Relaxed structures from a DFT study of Ga on Zr's site in HfZrO4 (Cmmm)

They can include metastable forms and reference structures, such as a clean host or a free molecule. Learned potentials proposed many of the starting structures, and made any amorphous part.

A periodic cell (GaHf12O48Zr11, charge +3), relaxed in HSE06:
72
Lattice="6.855 -6.8707 0 -6.855 -6.8707 0 0 0 -9.7154" pbc="T T T"
O 1.293 -10.244 -9.709
O -0.059 -12.398 -8.169
O 0.07 -1.284 -8.154
Zr -0.049 -10.32 -8.117
O -3.409 -9.063 -8.121
O 3.43 -9.058 -8.11
O -0.377 -8.149 -8.133
Ga -2.341 -7.608 -8.107
Zr 3.333 -6.927 -8.102
O 0.04 -5.537 -8.118
O 3.371 -4.841 -8.124
Zr -0.031 -3.417 -8.116
O -4.122 -6.222 -7.963
O -3.644 -4.888 -8.012
O -4.71 -6.484 -6.715
O -1.379 -10.348 -6.487
O 1.287 -10.231 -6.512
O 2.114 -6.947 -6.474
O 4.759 -6.889 -6.527
Hf 6.778 -6.83 -6.531
O 1.298 -3.465 -6.502
Hf 3.375 -3.529 -6.486
O -1.377 -3.419 -6.501
Hf 3.38 -10.253 -6.405
O -2.028 -6.9 -6.442
Hf 0.071 -6.78 -6.442
Zr -3.424 -6.874 -4.955
O 0.039 -12.413 -4.891
Zr -0.039 -10.28 -4.879
O -3.502 -8.965 -4.933
O 0.024 -8.182 -4.887
Zr 3.513 -6.875 -4.852
O 0.016 -5.516 -4.865
O -3.442 -4.778 -4.862
Zr -0.033 -3.393 -4.875
O 0.106 -1.28 -4.933
O 3.412 -8.986 -4.831
O 3.412 -4.789 -4.843
O -2.057 -6.881 -3.365
O -1.374 -10.276 -3.252
O 1.304 -10.307 -3.253
O -4.688 -6.88 -3.263
Hf 0.076 -6.893 -3.284
O 2.124 -6.894 -3.284
Hf -6.765 -6.845 -3.258
O -1.366 -3.401 -3.25
O 1.3 -3.411 -3.256
Hf 3.384 -3.401 -3.267
O 4.802 -6.905 -3.23
Hf -3.47 -3.487 -3.239
Zr -3.208 -6.901 -1.794
Zr 3.39 -6.888 -1.686
O -0.04 -5.53 -1.678
O 3.391 -4.793 -1.677
O 0.078 -12.423 -1.595
Zr -0.034 -10.283 -1.637
O 3.398 -9.016 -1.616
O -3.486 -8.949 -1.597
O -0.03 -8.169 -1.648
O -3.501 -4.84 -1.596
Zr -0.028 -3.401 -1.643
O 0.076 -1.295 -1.592
Hf 3.378 -10.301 -0.055
O -2.115 -6.861 -0.051
Hf 0.033 -6.776 -0.076
O -1.381 -10.341 -0.04
O 2.067 -6.939 -0.025
O 4.684 -6.906 -0.027
Hf 6.607 -6.861 -0.026
O -1.383 -3.456 -0.009
O 1.299 -3.47 -0.021
Hf 3.377 -3.528 -0.042

A periodic cell (GaHf12O48Zr11, net moment 1 μB), relaxed in HSE06:
72
Lattice="6.855 -6.8707 0 -6.855 -6.8707 0 0 0 -9.7154" pbc="T T T"
Hf -3.426 -10.273 -9.712
Hf -6.819 -6.872 -9.707
Hf -0.025 -6.872 -9.707
Hf -3.426 -3.472 -9.712
O -4.735 -6.872 -9.642
O -2.114 -6.872 -9.644
O -0.013 -12.408 -8.098
Zr 0.002 -10.307 -8.101
O 3.429 -9.008 -8.1
O -3.426 -8.902 -8.1
O 0.016 -8.207 -8.101
Ga -3.426 -6.873 -8.1
Zr 3.429 -6.872 -8.101
O 0.016 -5.537 -8.101
O -3.426 -4.841 -8.1
O 3.429 -4.736 -8.1
Zr 0.001 -3.436 -8.1
O -0.013 -1.336 -8.099
O -4.738 -6.872 -6.556
O -2.117 -6.872 -6.556
Hf -3.426 -10.273 -6.487
O -1.334 -10.295 -6.483
O 1.337 -10.317 -6.484
Hf -6.828 -6.872 -6.492
Hf -0.032 -6.872 -6.494
O 2.091 -6.872 -6.484
O 4.764 -6.872 -6.483
Hf -3.426 -3.472 -6.487
O -1.334 -3.449 -6.483
O 1.337 -3.427 -6.484
O 0.021 -12.413 -4.869
Zr 0.003 -10.306 -4.864
O -3.427 -8.967 -4.858
O 3.428 -8.988 -4.869
O -0.018 -8.2 -4.868
Zr -3.42 -6.872 -4.893
Zr 3.427 -6.872 -4.872
O -0.018 -5.544 -4.868
O -3.427 -4.776 -4.858
O 3.428 -4.756 -4.869
Zr 0.003 -3.438 -4.865
O 0.021 -1.331 -4.869
O -1.33 -10.317 -3.243
O 1.333 -10.298 -3.241
Hf 3.429 -10.29 -3.241
Hf -6.841 -6.872 -3.243
O -4.753 -6.872 -3.243
O -2.099 -6.872 -3.241
Hf -0.01 -6.872 -3.241
O 2.09 -6.872 -3.241
O 4.768 -6.872 -3.243
Hf 3.429 -3.454 -3.242
O -1.33 -3.427 -3.243
O 1.333 -3.446 -3.241
O 0.022 -12.415 -1.617
Zr 0 -10.309 -1.619
O -3.425 -8.968 -1.626
O 3.43 -8.988 -1.615
O -0.018 -8.202 -1.615
Zr -3.431 -6.872 -1.591
Zr 3.432 -6.872 -1.611
O -0.018 -5.543 -1.615
O -3.424 -4.777 -1.626
O 3.43 -4.756 -1.615
Zr 0 -3.435 -1.619
O 0.022 -1.329 -1.617
O -1.334 -10.297 0
O 1.338 -10.32 -0.001
O 2.093 -6.872 -0.002
O 4.768 -6.872 0
O -1.334 -3.447 0
O 1.337 -3.424 -0.001

A periodic cell (GaHf12O48Zr11, charge +2, net moment 1 μB), relaxed in DD-RSH-CAM:
72
Lattice="6.855 -6.8707 0 -6.855 -6.8707 0 0 0 -9.7154" pbc="T T T"
Hf 6.564 -6.869 -9.689
Hf -3.407 -3.477 -9.714
O -0.11 -12.424 -8.113
Zr -0.011 -10.301 -8.118
O 3.392 -8.979 -8.125
O -3.268 -8.935 -8.136
O -0.042 -8.18 -8.129
Ga -2.779 -6.924 -8.134
Zr 3.252 -6.874 -8.11
O -0.031 -5.558 -8.128
O -3.271 -4.806 -8.135
O 3.392 -4.762 -8.124
Zr -0.012 -3.44 -8.118
O -0.102 -1.314 -8.114
O -4.679 -6.859 -7.871
O -4.908 -6.866 -6.61
Hf -3.41 -10.278 -6.528
O -1.318 -10.324 -6.479
O 1.337 -10.343 -6.521
O -2.079 -6.874 -6.479
Hf 0.027 -6.867 -6.485
O 2.068 -6.872 -6.465
O 4.636 -6.871 -6.522
Hf 6.594 -6.869 -6.476
Hf -3.409 -3.477 -6.537
O -1.316 -3.415 -6.479
O 1.339 -3.398 -6.52
O 0 -12.439 -4.879
Zr 0.019 -10.312 -4.882
O 3.432 -8.986 -4.879
O -3.446 -8.942 -4.905
O 0.011 -8.197 -4.88
Zr -3.376 -6.871 -4.891
Zr 3.434 -6.876 -4.854
O 0.009 -5.542 -4.879
O -3.445 -4.802 -4.904
O 3.433 -4.757 -4.878
Zr 0.018 -3.427 -4.882
O 0.003 -1.3 -4.88
O -1.318 -10.31 -3.254
O 1.342 -10.328 -3.261
Hf 3.437 -10.286 -3.269
O -4.694 -6.872 -3.275
O -2.056 -6.872 -3.347
Hf 0.089 -6.87 -3.281
O 2.114 -6.87 -3.264
Hf 3.437 -3.456 -3.269
O -1.318 -3.428 -3.254
O 1.342 -3.413 -3.261
Hf -6.807 -6.869 -3.229
O 4.778 -6.872 -3.247
Zr -3.234 -6.871 -1.806
O 3.43 -8.988 -1.651
O -0.018 -8.19 -1.661
Zr 3.414 -6.876 -1.678
O -0.02 -5.549 -1.662
O 3.431 -4.756 -1.651
O 0.068 -12.447 -1.571
Zr 0.029 -10.312 -1.636
O -3.459 -8.918 -1.623
O -3.458 -4.825 -1.624
Zr 0.027 -3.426 -1.636
O 0.068 -1.292 -1.571
O -2.118 -6.873 -0.079
O 2.063 -6.871 -0.06
Hf -3.407 -10.279 -0.007
O -1.315 -10.327 -0.05
O 1.341 -10.329 -0.001
Hf 0.025 -6.867 -0.05
O 4.651 -6.871 -0.004
O -1.314 -3.413 -0.049
O 1.342 -3.412 -0.002

A periodic cell (GaHf12O48Zr11, charge +1), relaxed in DD-RSH-CAM:
72
Lattice="6.855 -6.8707 0 -6.855 -6.8707 0 0 0 -9.7154" pbc="T T T"
O 1.319 -10.296 -9.705
Hf 3.421 -10.297 -9.707
O -1.374 -10.247 -9.687
Hf -0.009 -6.86 -9.696
O 4.757 -6.879 -9.7
Hf 6.766 -6.936 -9.689
O 2.119 -6.848 -9.705
O -2.072 -6.733 -9.662
O -1.341 -3.429 -9.705
O -4.646 -7.278 -9.588
O -3.961 -8.281 -8.787
O 0.023 -12.425 -8.127
Zr -0.008 -10.309 -8.094
O 3.419 -8.97 -8.076
O 0.024 -8.2 -8.092
Zr 3.404 -6.884 -8.069
O 0.04 -5.538 -8.076
O -3.438 -4.771 -8.105
O 3.417 -4.608 -8.103
Zr 0 -3.446 -8.09
O -0.037 -1.342 -8.066
Ga -3.215 -6.627 -8.019
O -1.375 -10.286 -6.485
O 1.315 -10.318 -6.469
Hf -6.759 -6.855 -6.482
O -2.079 -6.89 -6.537
Hf 0.002 -6.876 -6.475
O -4.701 -6.816 -6.518
O 2.133 -6.846 -6.457
O 4.769 -6.827 -6.483
Hf -3.439 -3.477 -6.471
O -1.334 -3.454 -6.473
O 1.356 -3.416 -6.473
Hf 3.413 -3.635 -6.304
O -3.425 -9.018 -4.879
O 0.006 -8.203 -4.857
Zr -3.459 -6.895 -4.916
O 0.012 -5.543 -4.856
O -3.424 -4.786 -4.853
Zr -0.017 -3.428 -4.853
O 0.029 -1.316 -4.854
O 0.02 -12.411 -4.848
Zr -0.005 -10.306 -4.846
O 3.433 -9.018 -4.849
Zr 3.509 -6.974 -4.849
O 3.431 -4.823 -4.791
Hf -3.436 -10.272 -3.209
O -1.336 -10.335 -3.226
O 1.316 -10.305 -3.225
Hf -6.794 -6.864 -3.218
O -4.707 -6.878 -3.226
O -2.065 -6.877 -3.248
Hf 0.043 -6.871 -3.244
O 2.13 -6.896 -3.237
O 4.782 -6.874 -3.21
Hf -3.445 -3.482 -3.226
O -1.347 -3.45 -3.244
O 1.327 -3.434 -3.235
O -3.382 -8.96 -1.672
O 0.073 -12.437 -1.553
Zr -0.011 -10.302 -1.599
O 3.427 -8.988 -1.62
O -0.015 -8.196 -1.606
Zr -3.262 -6.864 -1.638
Zr 3.413 -6.9 -1.621
O 0.007 -5.55 -1.629
O -3.466 -4.785 -1.588
O 3.408 -4.733 -1.598
Zr -0.026 -3.451 -1.624
O -0.007 -1.339 -1.617
Hf 3.377 -3.422 -0.074
O 1.305 -3.457 -0.019

A periodic cell (GaHf12O48Zr11, net moment 1 μB), relaxed in DD-RSH-CAM:
72
Lattice="6.855 -6.8707 0 -6.855 -6.8707 0 0 0 -9.7154" pbc="T T T"
O -1.349 -10.28 -9.701
Hf -6.8 -6.863 -9.704
Hf -0.053 -6.863 -9.704
Hf -3.426 -3.478 -9.714
O 1.353 -3.41 -9.701
O -4.731 -6.855 -9.643
O -2.122 -6.855 -9.642
O -0.016 -12.399 -8.1
Zr 0.019 -10.304 -8.1
O 3.429 -9.005 -8.1
O -3.426 -8.867 -8.1
O 0.014 -8.2 -8.1
Zr 3.429 -6.904 -8.1
Ga -3.427 -6.702 -8.1
O 0.019 -5.528 -8.1
O -3.426 -4.776 -8.1
O 3.429 -4.744 -8.1
Zr -0.015 -3.433 -8.1
O -0.01 -1.33 -8.1
O -4.73 -6.855 -6.558
O -2.121 -6.855 -6.556
O -1.35 -10.281 -6.498
O 1.327 -10.308 -6.475
Hf -6.8 -6.863 -6.495
Hf -0.052 -6.863 -6.495
O 2.1 -6.868 -6.479
O 4.759 -6.868 -6.479
Hf -3.426 -3.478 -6.485
O -1.323 -3.437 -6.475
O 1.353 -3.41 -6.498
Hf 3.429 -3.543 -6.408
O 0.012 -12.404 -4.865
Zr 0.004 -10.295 -4.863
O -3.426 -9.001 -4.874
O 3.429 -9.009 -4.858
O -0.024 -8.192 -4.867
Zr -3.425 -6.883 -4.918
Zr 3.429 -6.931 -4.867
O -0.008 -5.533 -4.865
O -3.426 -4.781 -4.861
Zr 0 -3.425 -4.862
O 0.027 -1.321 -4.867
O 3.429 -4.78 -4.839
Hf -3.426 -10.273 -3.242
O -1.33 -10.306 -3.242
O 1.324 -10.3 -3.242
Hf -6.837 -6.863 -3.242
O -4.748 -6.884 -3.242
O -2.103 -6.884 -3.242
Hf -0.015 -6.863 -3.242
O 2.096 -6.892 -3.242
O 4.762 -6.892 -3.242
Hf -3.426 -3.466 -3.242
O -1.32 -3.429 -3.242
O 1.334 -3.436 -3.242
O 0.012 -12.404 -1.619
Zr 0.004 -10.296 -1.621
O -3.426 -9.001 -1.61
O 3.429 -9.009 -1.626
O -0.024 -8.192 -1.617
Zr -3.426 -6.883 -1.566
Zr 3.429 -6.931 -1.616
O -0.008 -5.533 -1.619
O -3.426 -4.782 -1.623
O 3.429 -4.78 -1.645
Zr -0.001 -3.425 -1.621
O 0.027 -1.321 -1.617
Hf 3.429 -3.542 -0.076
O 1.327 -10.308 -0.009
O 2.099 -6.868 -0.005
O 4.759 -6.868 -0.005
O -1.323 -3.437 -0.009

A periodic cell (GaHf12O48Zr11, charge -1), relaxed in DD-RSH-CAM:
72
Lattice="6.855 -6.8707 0 -6.855 -6.8707 0 0 0 -9.7154" pbc="T T T"
Hf -3.426 -10.248 -9.696
Hf -6.798 -6.871 -9.705
O -4.738 -6.872 -9.664
O -2.114 -6.872 -9.665
Hf -0.056 -6.871 -9.705
Hf -3.427 -3.497 -9.696
O -0.015 -12.408 -8.1
Zr 0.001 -10.306 -8.099
O 3.429 -9.006 -8.1
O -3.426 -8.928 -8.101
O 0.018 -8.205 -8.101
Ga -3.429 -6.877 -8.1
Zr 3.429 -6.873 -8.099
O 0.017 -5.538 -8.101
O -3.425 -4.814 -8.1
O 3.43 -4.738 -8.1
Zr 0.002 -3.436 -8.099
O -0.014 -1.337 -8.1
O -1.324 -10.296 -6.478
O 1.328 -10.318 -6.478
Hf -3.426 -10.249 -6.502
Hf -6.797 -6.871 -6.494
O -4.737 -6.872 -6.538
O -2.113 -6.872 -6.534
Hf -0.054 -6.871 -6.492
O 2.094 -6.872 -6.483
O 4.766 -6.872 -6.483
Hf -3.427 -3.498 -6.502
O -1.325 -3.448 -6.479
O 1.327 -3.426 -6.479
O 0.016 -12.415 -4.864
Zr 0.002 -10.307 -4.863
O -3.427 -8.978 -4.851
O 3.429 -8.989 -4.873
O -0.011 -8.2 -4.862
Zr -3.425 -6.875 -4.913
Zr 3.43 -6.873 -4.877
O -0.013 -5.543 -4.863
O -3.426 -4.768 -4.851
O 3.43 -4.754 -4.874
Zr 0.002 -3.436 -4.863
O 0.016 -1.329 -4.864
O -1.326 -10.319 -3.242
O 1.329 -10.296 -3.242
Hf 3.43 -10.289 -3.242
Hf -6.836 -6.872 -3.242
O -4.753 -6.871 -3.241
O -2.099 -6.872 -3.242
Hf -0.014 -6.871 -3.241
O 2.096 -6.871 -3.242
O 4.762 -6.872 -3.242
Hf 3.429 -3.455 -3.241
O -1.326 -3.425 -3.242
O 1.329 -3.449 -3.242
O 0.016 -12.415 -1.62
Zr 0.002 -10.307 -1.621
O -3.425 -8.977 -1.633
O 3.428 -8.989 -1.612
O -0.012 -8.2 -1.621
Zr -3.427 -6.873 -1.572
Zr 3.429 -6.873 -1.607
O -0.013 -5.544 -1.62
O -3.425 -4.767 -1.633
O 3.429 -4.754 -1.61
Zr 0.002 -3.436 -1.621
O 0.015 -1.329 -1.62
O -1.324 -10.295 -0.006
O 1.327 -10.318 -0.006
O 2.094 -6.872 0
O 4.764 -6.873 0
O -1.324 -3.448 -0.005
O 1.327 -3.426 -0.005

A periodic cell (GaHf12O48Zr11, charge -2, net moment 1 μB), relaxed in DD-RSH-CAM:
72
Lattice="6.855 -6.8707 0 -6.855 -6.8707 0 0 0 -9.7154" pbc="T T T"
Hf -3.427 -10.262 -9.7
Hf -6.793 -6.873 -9.703
O -4.748 -6.873 -9.657
O -2.109 -6.873 -9.665
Hf -0.066 -6.873 -9.705
O 2.095 -6.873 -9.713
O 4.76 -6.874 -9.714
Hf -3.427 -3.484 -9.7
O -0.021 -12.406 -8.098
Zr 0 -10.308 -8.1
O -3.428 -8.976 -8.112
O 3.427 -8.997 -8.097
O 0.021 -8.212 -8.099
Ga -3.43 -6.872 -8.124
Zr 3.426 -6.873 -8.088
O 0.021 -5.535 -8.099
O -3.428 -4.771 -8.112
O 3.428 -4.75 -8.097
Zr 0.001 -3.438 -8.1
O -0.021 -1.34 -8.098
O -4.73 -6.873 -6.634
O -2.124 -6.873 -6.647
O -1.325 -10.294 -6.479
O 1.325 -10.324 -6.477
Hf -3.428 -10.25 -6.504
Hf -6.74 -6.873 -6.487
Hf -0.116 -6.873 -6.489
O 2.089 -6.873 -6.482
O 4.764 -6.873 -6.481
Hf -3.428 -3.497 -6.504
O -1.325 -3.452 -6.479
O 1.325 -3.423 -6.477
O 0.01 -12.411 -4.863
Zr -0.001 -10.31 -4.862
O 3.427 -8.986 -4.871
O -0.012 -8.208 -4.864
Zr -3.417 -6.873 -4.9
Zr 3.428 -6.873 -4.886
O -0.012 -5.538 -4.864
O 3.427 -4.76 -4.871
Zr -0.001 -3.437 -4.862
O 0.01 -1.336 -4.863
O -3.422 -8.996 -4.847
O -3.422 -4.751 -4.847
O -1.326 -10.318 -3.24
O 1.327 -10.3 -3.242
Hf 3.428 -10.287 -3.244
Hf -6.841 -6.873 -3.236
Hf -0.015 -6.873 -3.241
O 2.1 -6.873 -3.242
O 4.754 -6.873 -3.241
Hf 3.428 -3.46 -3.244
O -1.326 -3.428 -3.24
O 1.326 -3.447 -3.242
O -4.815 -6.873 -3.149
O -2.039 -6.874 -3.127
O -0.01 -12.409 -1.611
Zr 0.002 -10.307 -1.618
O -3.432 -8.996 -1.631
O 3.427 -8.982 -1.618
O 0.016 -8.209 -1.612
Zr -3.434 -6.873 -1.611
Zr 3.425 -6.873 -1.605
O 0.015 -5.538 -1.612
O -3.432 -4.751 -1.631
O 3.428 -4.765 -1.618
Zr 0.002 -3.439 -1.618
O -0.01 -1.338 -1.611
O -1.324 -10.298 -0.005
O 1.325 -10.318 -0.004
O -1.324 -3.449 -0.005
O 1.325 -3.428 -0.004

A periodic cell (GaHf12O48Zr11, charge -3), relaxed in DD-RSH-CAM:
72
Lattice="6.855 -6.8707 0 -6.855 -6.8707 0 0 0 -9.7154" pbc="T T T"
Hf 0.008 -13.72 -9.71
Hf -3.436 -10.292 -9.678
O -1.328 -10.296 -9.701
O 1.31 -10.273 -9.7
Hf 3.418 -10.277 -9.68
Hf -0.024 -6.848 -9.711
O 2.103 -6.849 -9.708
O 4.735 -6.848 -9.708
O -1.329 -3.402 -9.701
O 1.311 -3.426 -9.701
O -0.007 -12.387 -8.078
Zr -0.009 -10.284 -8.076
O -3.438 -9.151 -8.077
O 3.419 -8.896 -8.078
O -0.01 -8.181 -8.079
Ga -3.438 -6.849 -8.079
Zr 3.419 -6.849 -8.079
O -0.01 -5.517 -8.078
O 3.419 -4.802 -8.078
O -3.437 -4.546 -8.078
Zr -0.008 -3.413 -8.079
O -0.008 -1.31 -8.078
Hf -3.437 -10.293 -6.476
O -1.329 -10.296 -6.455
O 1.312 -10.272 -6.454
Hf 3.418 -10.276 -6.477
O -1.328 -3.401 -6.456
O 1.31 -3.425 -6.455
Hf 0.009 -13.719 -6.446
Hf -0.026 -6.849 -6.447
O 2.103 -6.849 -6.448
O 4.735 -6.849 -6.449
O -4.901 -6.848 -6.184
O -1.971 -6.849 -6.191
Zr -3.433 -6.849 -4.862
O -0.089 -12.372 -4.82
Zr -0.01 -10.283 -4.84
O -3.435 -8.994 -4.838
O 3.42 -8.937 -4.812
O 0.07 -8.197 -4.819
Zr 3.419 -6.849 -4.836
O 0.07 -5.501 -4.819
O 3.418 -4.761 -4.813
O -3.433 -4.702 -4.838
Zr -0.01 -3.414 -4.838
O -0.09 -1.325 -4.82
Hf 0.009 -13.719 -3.221
Hf -3.436 -10.285 -3.221
O -1.336 -10.251 -3.22
O 1.318 -10.317 -3.222
Hf 3.418 -10.283 -3.218
O -4.803 -6.849 -3.223
O -2.07 -6.849 -3.218
Hf -0.027 -6.849 -3.22
O 2.093 -6.849 -3.221
O 4.745 -6.848 -3.22
O -1.336 -3.447 -3.22
O 1.319 -3.38 -3.221
O -0.088 -12.371 -1.622
Zr -0.007 -10.285 -1.603
O -3.439 -8.996 -1.602
O 3.418 -8.936 -1.627
O 0.073 -8.197 -1.622
Zr -3.44 -6.85 -1.577
Zr 3.418 -6.848 -1.604
O 0.073 -5.501 -1.622
O 3.419 -4.76 -1.628
O -3.439 -4.703 -1.602
Zr -0.008 -3.413 -1.602
O -0.088 -1.326 -1.622
O -4.902 -6.849 -0.25
O -1.968 -6.85 -0.26

A periodic cell (GaHf12O48Zr11, net moment 1 μB), relaxed in DD-RSH-CAM:
72
Lattice="6.855 -6.8707 0 -6.855 -6.8707 0 0 0 -9.7154" pbc="T T T"
Hf -3.43 -10.247 -9.699
Hf -6.79 -6.872 -9.702
O -4.724 -6.873 -9.654
O -2.089 -6.873 -9.683
O 4.769 -6.872 -9.693
Hf -3.43 -3.499 -9.698
Ga -3.314 -6.874 -8.162
O -0.014 -12.418 -8.078
Zr 0.007 -10.302 -8.1
O 3.413 -9.006 -8.102
O -3.435 -8.909 -8.084
O 0.023 -8.201 -8.103
Zr 3.357 -6.873 -8.126
O 0.023 -5.543 -8.103
O -3.435 -4.836 -8.084
O 3.414 -4.738 -8.102
Zr 0.006 -3.442 -8.1
O -0.015 -1.327 -8.078
O -4.742 -6.872 -6.617
Hf -3.425 -10.261 -6.499
O -1.327 -10.303 -6.479
O 1.328 -10.313 -6.477
O -2.125 -6.872 -6.539
Hf -0.048 -6.872 -6.495
O 2.077 -6.872 -6.477
O 4.703 -6.872 -6.487
Hf 6.695 -6.872 -6.49
Hf -3.425 -3.485 -6.5
O -1.326 -3.441 -6.479
O 1.328 -3.432 -6.477
O 0.02 -12.424 -4.887
Zr 0.005 -10.304 -4.863
O 3.424 -8.99 -4.868
O -3.444 -8.95 -4.868
O -0.024 -8.195 -4.859
Zr 3.386 -6.873 -4.851
O -0.024 -5.55 -4.859
O -3.444 -4.794 -4.868
O 3.424 -4.755 -4.868
Zr 0.005 -3.441 -4.862
O 0.02 -1.321 -4.887
Zr -3.267 -6.873 -4.799
O -4.72 -6.872 -3.251
O 4.775 -6.872 -3.259
O -1.331 -10.316 -3.248
O 1.327 -10.301 -3.242
Hf 3.424 -10.288 -3.234
Hf -6.808 -6.872 -3.248
O -2.068 -6.872 -3.208
Hf 0.039 -6.872 -3.228
O 2.111 -6.872 -3.224
Hf 3.424 -3.456 -3.235
O -1.331 -3.429 -3.248
O 1.327 -3.444 -3.241
O 0.025 -12.422 -1.622
Zr -0.007 -10.311 -1.621
O -3.425 -8.971 -1.631
O 3.438 -8.992 -1.613
O 0 -8.203 -1.623
Zr 3.493 -6.873 -1.605
O 0 -5.542 -1.623
O -3.425 -4.774 -1.631
O 3.438 -4.752 -1.613
Zr -0.007 -3.433 -1.621
O 0.025 -1.322 -1.622
Zr -3.462 -6.873 -1.545
O -1.328 -10.294 0.001
O 1.326 -10.328 -0.007
Hf -0.032 -6.872 -0.004
O 2.102 -6.872 -0.026
O -1.328 -3.451 0.001
O 1.326 -3.417 -0.007

A periodic cell (GaHf12O48Zr11, charge +3), relaxed in DD-RSH-CAM:
72
Lattice="6.855 -6.8707 0 -6.855 -6.8707 0 0 0 -9.7154" pbc="T T T"
O 1.29 -10.255 -9.706
O -0.071 -12.401 -8.171
O 0.047 -1.279 -8.154
Zr -0.056 -10.328 -8.119
O -3.37 -9.074 -8.121
O 3.428 -9.06 -8.109
O -0.394 -8.144 -8.136
Ga -2.335 -7.611 -8.11
Zr 3.336 -6.918 -8.099
O 0.029 -5.542 -8.117
O 3.371 -4.839 -8.125
Zr -0.03 -3.419 -8.117
O -3.638 -4.888 -7.994
O -4.116 -6.205 -7.94
O -4.704 -6.47 -6.712
O -1.37 -10.352 -6.482
O 1.281 -10.234 -6.516
O 2.114 -6.945 -6.48
O 4.751 -6.885 -6.522
Hf 6.77 -6.827 -6.531
O 1.299 -3.458 -6.506
Hf 3.381 -3.526 -6.487
O -1.37 -3.419 -6.499
Hf 3.382 -10.246 -6.403
O -2.029 -6.918 -6.44
Hf 0.068 -6.784 -6.44
Zr -3.416 -6.868 -4.957
O 0.036 -12.416 -4.89
Zr -0.032 -10.281 -4.878
O -3.497 -8.964 -4.936
O 0.03 -8.18 -4.883
O 0.021 -5.519 -4.87
O -3.438 -4.774 -4.861
Zr -0.026 -3.391 -4.877
O 0.093 -1.278 -4.935
O 3.412 -8.988 -4.827
Zr 3.507 -6.872 -4.849
O 3.412 -4.786 -4.845
O -2.06 -6.878 -3.363
O -1.366 -10.277 -3.253
O 1.305 -10.315 -3.252
O -4.683 -6.881 -3.267
Hf 0.075 -6.89 -3.285
O 2.123 -6.893 -3.286
Hf -6.768 -6.847 -3.26
O -1.356 -3.404 -3.251
O 1.299 -3.405 -3.256
Hf 3.389 -3.402 -3.269
O 4.788 -6.901 -3.231
Hf -3.463 -3.486 -3.236
Zr -3.206 -6.903 -1.799
O -0.023 -8.169 -1.653
Zr 3.38 -6.886 -1.69
O -0.031 -5.532 -1.673
O 3.386 -4.79 -1.678
O 0.065 -12.428 -1.598
Zr -0.029 -10.286 -1.639
O -3.476 -8.952 -1.602
O 3.392 -9.02 -1.613
O -3.488 -4.841 -1.595
Zr -0.025 -3.401 -1.643
O 0.059 -1.292 -1.593
Hf 3.38 -10.298 -0.054
O -2.115 -6.879 -0.058
Hf 0.032 -6.779 -0.081
O -1.375 -10.346 -0.047
O 2.067 -6.936 -0.018
O 4.666 -6.904 -0.032
Hf 6.583 -6.862 -0.031
O -1.378 -3.456 -0.009
O 1.299 -3.46 -0.019
Hf 3.381 -3.525 -0.043

A periodic cell (GaHf12O48Zr11, charge +2, atomic moments summing to 0.9 μB), relaxed in r2SCAN:
72
Lattice="6.855 -6.8707 0 -6.855 -6.8707 0 0 0 -9.7154" pbc="T T T"
O 1.352 -10.313 -9.705
O 4.687 -6.87 -9.713
Hf 6.601 -6.866 -9.67
O 1.354 -3.428 -9.706
O -0.115 -12.424 -8.094
Zr -0.023 -10.297 -8.116
O 3.397 -8.99 -8.121
O -3.267 -8.928 -8.135
O -0.05 -8.174 -8.127
Ga -2.773 -6.949 -8.143
Zr 3.262 -6.877 -8.108
O -0.032 -5.561 -8.126
O -3.274 -4.817 -8.135
O 3.395 -4.755 -8.12
Zr -0.023 -3.44 -8.116
O -0.099 -1.31 -8.096
O -4.673 -6.842 -8.001
O -4.916 -6.854 -6.688
Hf -3.419 -10.282 -6.52
O -1.341 -10.319 -6.468
O 1.35 -10.336 -6.522
O -2.069 -6.873 -6.468
Hf 0.017 -6.865 -6.484
O 2.052 -6.873 -6.461
O 4.654 -6.871 -6.519
Hf 6.609 -6.867 -6.458
Hf -3.418 -3.481 -6.53
O -1.339 -3.419 -6.47
O 1.352 -3.403 -6.521
O 0.027 -12.442 -4.872
Zr 0.023 -10.306 -4.877
O -3.463 -8.951 -4.899
O 3.431 -8.993 -4.88
O 0.016 -8.192 -4.879
Zr -3.432 -6.872 -4.928
Zr 3.422 -6.879 -4.853
O 0.013 -5.545 -4.879
O -3.461 -4.794 -4.897
O 3.431 -4.752 -4.879
Zr 0.022 -3.43 -4.877
O 0.03 -1.295 -4.874
O -2.056 -6.873 -3.377
O 1.359 -10.318 -3.259
Hf 3.436 -10.291 -3.266
O -4.719 -6.873 -3.273
Hf 0.075 -6.87 -3.277
O 2.096 -6.87 -3.255
Hf 3.436 -3.451 -3.265
O -1.336 -3.422 -3.25
O 1.359 -3.421 -3.259
O -1.336 -10.315 -3.25
Hf -6.802 -6.869 -3.212
O 4.806 -6.873 -3.247
Zr -3.234 -6.872 -1.813
O -0.022 -8.185 -1.661
Zr 3.425 -6.879 -1.667
O -0.025 -5.551 -1.662
O 0.096 -12.449 -1.556
Zr 0.033 -10.309 -1.632
O 3.431 -8.996 -1.645
O -3.475 -8.926 -1.619
O -3.475 -4.82 -1.624
O 3.432 -4.75 -1.646
Zr 0.032 -3.425 -1.632
O 0.096 -1.288 -1.554
O -1.337 -10.332 -0.052
O -2.087 -6.87 -0.095
Hf 0.026 -6.864 -0.05
O 2.055 -6.872 -0.065
O -1.336 -3.408 -0.051
Hf -3.415 -10.282 -0.011
Hf -3.415 -3.482 -0.003
